Relaxed structures: Mg3Y

One point defect at a time was put into Mg3Y: Mg-on-Y antisite; Mg interstitial; H interstitial. The perfect cell has 24 atoms. Its lattice was held, and the atoms relaxed.

A neutral Mg-on-Y antisite in Mg3Y (P63/mmc), 24-atom cell, relaxed in r2SCAN:
{"group": "R32", "cell": {"a": 11.604, "c": 15.484}, "sites": [["Mg", "3b", 0, 0, 0.5], ["Mg", "9d", 0, 0.8063, 0], ["Mg", "9e", 0, 0.5044, 0.5], ["Mg", "18f", 0.0046, 0.5071, 0.1646], ["Mg", "18f", 0.0047, 0.8405, 0.331], ["Y", "6c", 0, 0, 0.1517], ["Y", "9d", 0, 0.3275, 0]]}

A neutral Mg-on-Y antisite in Mg3Y (P63/mmc), 24-atom cell, relaxed in PBEsol:
{"group": "R32", "cell": {"a": 11.484, "c": 15.414}, "sites": [["Mg", "3b", 0, 0, 0.5], ["Mg", "9d", 0, 0.8181, 0], ["Mg", "9e", 0, 0.5025, 0.5], ["Mg", "18f", 0.0026, 0.5047, 0.1655], ["Mg", "18f", 0.0029, 0.8368, 0.3318], ["Y", "6c", 0, 0, 0.158], ["Y", "9d", 0, 0.3302, 0]]}
